Relaxed structures: Mg2AsI

Films of Mg2AsI with (11-20) faces were cut to different thicknesses. Each has the bulk's composition, and bare surfaces. Indices refer to the conventional cell of the ordered crystal (R3m). The in-plane lattice was held at the bulk's, and all atoms relaxed.

The (11-20) surface of Mg2AsI (R3m), 4.4 Å film, relaxed in PBE (GPAW):
8
Lattice="8.0965 0.095 0 -2.5433 7.2958 0 0 0 15.2023" pbc="T T F"
As 4.203 2.606 6.082
I -0.963 6.221 6.594
Mg 6.246 3.63 7.065
Mg 4.28 0.525 7.526
Mg 3.009 4.172 7.676
Mg 4.974 7.278 8.137
I 0.309 2.573 8.608
As 2.931 6.254 9.121

The (11-20) surface of Mg2AsI (R3m), 6.6 Å film, relaxed in PBE (GPAW) (doubtful: the cell's symmetry or starting geometry may have kept it from a lower structure):
12
Lattice="8.0965 0.095 0 -2.5433 7.2958 0 0 0 17.4045" pbc="T T F"
As 3.868 2.761 6.227
I -1.033 6.318 6.496
Mg 6.064 3.777 6.758
Mg 4.556 0.485 7.028
I 0.059 2.708 8.702
Mg 3.344 3.503 8.702
As 3.062 6.171 8.702
Mg 5.38 7.177 8.702
Mg 4.556 0.485 10.377
Mg 6.064 3.777 10.646
I -1.033 6.318 10.908
As 3.868 2.761 11.178

The (11-20) surface of Mg2AsI (R3m), 8.8 Å film, relaxed in PBE (GPAW):
16
Lattice="8.0965 0.095 0 -2.5433 7.2958 0 0 0 19.6068" pbc="T T F"
As 3.981 2.558 6.086
Mg 6.099 3.705 6.628
I -1.096 6.242 6.674
Mg 4.533 1.122 8.118
Mg 3.227 3.876 8.162
I 0.129 2.538 8.539
Mg 5.254 6.983 8.756
As 2.863 6.233 9.166
As 4.135 2.585 10.441
Mg 6.525 3.335 10.851
I -1.143 6.186 11.068
Mg 4.498 0.228 11.445
Mg 3.262 4.77 11.489
I 0.175 2.594 12.933
Mg 4.828 7.353 12.979
As 2.709 6.206 13.521
